Relaxed structures: TaNb2Mo3

In TaNb2Mo3, one Ta atom in 4 was replaced by V or Zr. All runs used one cell of 24 atoms, in which the atoms and the lattice relaxed.

TaNb2Mo3 (Cmm2), relaxed in r2SCAN:
{"group": "Cmm2", "cell": {"a": 3.205, "b": 4.613, "c": 13.559}, "sites": [["Mo", "2a", 0, 0, 0.3297], ["Mo", "2a", 0, 0, 0.9977], ["Mo", "2b", 0, 0.5, 0.8399], ["Nb", "2a", 0, 0, 0.6733], ["Nb", "2b", 0, 0.5, 0.4951], ["Ta", "2b", 0, 0.5, 0.1643]]}

TaNb2Mo3 (Cmm2), relaxed in PBEsol:
{"group": "Cmm2", "cell": {"a": 3.187, "b": 4.556, "c": 13.496}, "sites": [["Mo", "2a", 0, 0, 0.3301], ["Mo", "2a", 0, 0, 0.9975], ["Mo", "2b", 0, 0.5, 0.8394], ["Nb", "2a", 0, 0, 0.6729], ["Nb", "2b", 0, 0.5, 0.4958], ["Ta", "2b", 0, 0.5, 0.1642]]}

V substituting for Ta in TaNb2Mo3 (Cmm2), 1 in 4, relaxed in r2SCAN:
24
Lattice="3.1933 4.5837 0 -3.1933 4.5837 0 3.1933 0 13.5418" pbc="T T T"
Mo 1.597 2.297 0.009
Mo 1.597 6.871 0.009
Mo -1.597 4.584 2.148
Mo 1.597 4.584 2.149
Mo 0 2.292 2.151
Mo 0 6.876 2.151
Nb 1.597 2.292 4.425
Nb -0.001 4.584 4.422
Nb 3.194 4.584 4.422
Nb 1.597 6.875 4.425
Nb 3.193 2.292 6.853
Nb 1.597 4.584 6.853
Nb 4.79 4.584 6.853
Nb 3.193 6.876 6.853
Mo 1.597 2.289 9.099
Mo -0.021 4.584 9.124
Mo 3.214 4.584 9.124
Mo 1.597 6.879 9.099
Ta 3.193 2.292 11.318
Ta 1.597 4.584 11.32
V 4.79 4.584 11.317
Ta 3.193 6.876 11.318
Mo 3.212 4.584 13.53
Mo 6.367 4.584 13.53

V substituting for Ta in TaNb2Mo3 (Cmm2), 1 in 4, relaxed in PBEsol:
24
Lattice="3.1754 4.5288 0 -3.1754 4.5288 0 3.1754 0 13.4737" pbc="T T T"
Mo 1.588 2.27 0.01
Mo 1.588 6.788 0.01
Mo 0 2.264 2.147
Mo -1.588 4.529 2.144
Mo 1.588 4.529 2.146
Mo 0 6.793 2.147
Nb 1.588 2.265 4.407
Nb -0.001 4.529 4.405
Nb 3.176 4.529 4.405
Nb 1.588 6.793 4.407
Nb 3.175 2.264 6.809
Nb 1.588 4.529 6.81
Nb 4.763 4.529 6.808
Nb 3.175 6.793 6.809
Mo 1.588 2.26 9.049
Mo 1.588 6.797 9.049
Mo -0.02 4.529 9.071
Mo 3.195 4.529 9.071
Ta 3.175 2.264 11.262
Ta 1.588 4.529 11.264
V 4.763 4.529 11.263
Ta 3.175 6.793 11.262
Mo 3.194 4.529 13.465
Mo 6.332 4.529 13.465

Zr substituting for Ta in TaNb2Mo3 (Cmm2), 1 in 4, relaxed in r2SCAN:
24
Lattice="3.213 4.6558 0 -3.213 4.6558 0 3.213 0 13.5117" pbc="T T T"
Mo 1.607 2.321 0.046
Mo 1.607 6.991 0.046
Mo -0.014 4.656 0.066
Mo 3.227 4.656 0.066
Mo 0 2.328 2.177
Mo -1.607 4.656 2.167
Mo 1.607 4.656 2.176
Mo 0 6.984 2.177
Nb 1.607 2.326 4.415
Nb 0.003 4.656 4.421
Nb 3.21 4.656 4.421
Nb 1.607 6.986 4.415
Nb 3.213 2.328 6.815
Nb 1.607 4.656 6.829
Nb 4.82 4.656 6.818
Nb 3.213 6.984 6.815
Mo 1.607 2.334 9.038
Mo 0.014 4.656 9.017
Mo 3.199 4.656 9.017
Mo 1.607 6.978 9.038
Ta 3.213 2.328 11.285
Ta 1.607 4.656 11.284
Zr 4.82 4.656 11.283
Ta 3.213 6.984 11.285

Zr substituting for Ta in TaNb2Mo3 (Cmm2), 1 in 4, relaxed in PBEsol:
24
Lattice="3.1912 4.5917 0 -3.1912 4.5917 0 3.1912 0 13.4705" pbc="T T T"
Mo 1.596 2.289 0.048
Mo 1.596 6.894 0.048
Mo -0.012 4.592 0.064
Mo 3.203 4.592 0.064
Mo 0 2.296 2.175
Mo -1.596 4.592 2.167
Mo 1.596 4.592 2.174
Mo 0 6.888 2.175
Nb 1.596 2.294 4.406
Nb 0.002 4.592 4.411
Nb 3.189 4.592 4.411
Nb 1.596 6.889 4.406
Nb 3.191 2.296 6.783
Nb 1.596 4.592 6.794
Nb 4.787 4.592 6.787
Nb 3.191 6.888 6.783
Mo 1.596 2.303 9.007
Mo 0.011 4.592 8.989
Mo 3.18 4.592 8.989
Mo 1.596 6.881 9.007
Ta 3.191 2.296 11.255
Ta 1.596 4.592 11.254
Zr 4.787 4.592 11.253
Ta 3.191 6.888 11.255
